Relaxed structures: HfMoP

Films of HfMoP with (10-10) faces were cut to different thicknesses. Each has the bulk's composition, and bare surfaces. Indices refer to the conventional cell of the ordered crystal (P-62m). The in-plane lattice was held at the bulk's, and all atoms relaxed.

The (10-10) surface of HfMoP (P-62m), 5.9 Å film, relaxed in PBEsol (VASP):
9
Lattice="3.3779 0 0 0 6.8582 0 0 0 17.7941" pbc="T T F"
Hf 1.689 4.832 6.681
P 0 0.02 6.941
Mo 0 2.557 7.397
Hf 1.689 0.661 8.897
P 1.689 3.362 8.897
Mo 0 5.162 8.897
Mo 0 2.557 10.397
P 0 0.02 10.853
Hf 1.689 4.832 11.113

The (10-10) surface of HfMoP (P-62m), 11.9 Å film, relaxed in PBEsol (VASP):
18
Lattice="3.3779 0 0 0 6.8582 0 0 0 23.7335" pbc="T T F"
Hf 1.689 4.878 6.679
P 0 0.042 6.969
Mo 0 2.566 7.36
P 1.689 3.377 8.861
Mo 0 5.157 8.912
Hf 1.689 0.655 8.952
Mo 0 2.556 10.39
P 0 6.844 10.895
Hf 1.689 4.788 11.276
Hf 1.689 1.359 12.458
P 0 3.414 12.838
Mo 0 5.985 13.344
Mo 0 1.728 14.821
Hf 1.689 4.084 14.782
P 1.689 6.806 14.872
Mo 0 5.996 16.374
P 0 3.471 16.764
Hf 1.689 1.449 17.055

The (10-10) surface of HfMoP (P-62m), 17.8 Å film, relaxed in PBEsol (VASP):
27
Lattice="3.3779 0 0 0 6.8582 0 0 0 29.6729" pbc="T T F"
Hf 1.689 4.883 6.677
P 0 0.049 6.968
Mo 0 2.579 7.359
Hf 1.689 0.661 8.949
P 1.689 3.386 8.86
Mo 0 5.166 8.916
Mo 0 2.566 10.389
P 0 6.854 10.893
Hf 1.689 4.79 11.284
Hf 1.689 1.376 12.446
P 0 3.412 12.854
Mo 0 5.972 13.332
Mo 0 1.717 14.836
Hf 1.689 4.072 14.836
P 1.689 6.839 14.836
Mo 0 5.972 16.341
P 0 3.412 16.818
Hf 1.689 1.376 17.227
Hf 1.689 4.79 18.389
P 0 6.854 18.779
Mo 0 2.566 19.284
Hf 1.689 0.661 20.723
P 1.689 3.386 20.812
Mo 0 5.166 20.757
Mo 0 2.579 22.314
P 0 0.049 22.705
Hf 1.689 4.883 22.996
